Monoclinic Si4GeC2Sn from first principles

This crystal was modelled from Si4Ge3Sn (Pm; itself made from Si by substitution) by replacing 66.7% of the Ge by C in an ordered pattern, then rearranging the C and Ge atoms into a pattern of space group Cm.

How was it computed?
Structure relaxed by PBEsol in the program GPAW.

Computing times, on virtual CPUs of a shared server
Method | k-points | One run
PBEsol (GPAW) | 6×6×6 | 3.8 min on 8 CPUs
r2SCAN (VASP) | 6×6×6 | not given
One run is the wall time to compute the 16-atom cell from scratch, at fixed geometry with those k-points, plus any analysis of its bands, orbitals and charges, which differs between methods.

A machine-learned potential finds that this structure, once disturbed, distorts and gains at least 46 meV per atom. The density of states is a broadened average over interpolated bands, and can be 20% or more from the value at the Fermi level itself. The formation energy's elemental references include diamond-cubic C.

Where are the atoms?
data_Si4GeC2Sn
_symmetry_space_group_name_H-M 'Cm'
_symmetry_Int_Tables_number 8
_cell_length_a 11.713
_cell_length_b 7.138
_cell_length_c 8.589
_cell_angle_alpha 90
_cell_angle_beta 132.91
_cell_angle_gamma 90
loop_
_atom_site_label
_atom_site_fract_x
_atom_site_fract_y
_atom_site_fract_z
Si1 0.8005 0 0.2051
Si2 0.2844 0 0.1174
Si3 0.47 0.2365 0.3161
Si4 0.0557 0.2152 0.6529
Si5 0.3285 0.2765 0.5919
C1 0.1332 0.3274 0.3252
C2 0.6296 0 0.2197
Ge1 0.1772 0 0.28
C3 0.1802 0 0.8198
Ge2 0.6605 0 0.844
Sn1 0.3891 0 0.8505
Sn2 0.9036 0 0.8914

What does the calculation predict?
Method | Formation energy (eV/atom) | Volume per atom (Å³) | Density of states within 0.4 eV of E_F (states/eV per atom)
PBEsol | 0.453 | 16.44 | 0.23

It has no band gap in PBEsol. The tight-binding model GFN1-xTB has no result, as it failed a test of convergence. The machine-learned potential SevenNet-l3i5 has no result, as it relaxes the crystal to another structure.

What is known of its stability?
In PBEsol another ordering, of space group Pm, lies 107 meV/atom lower.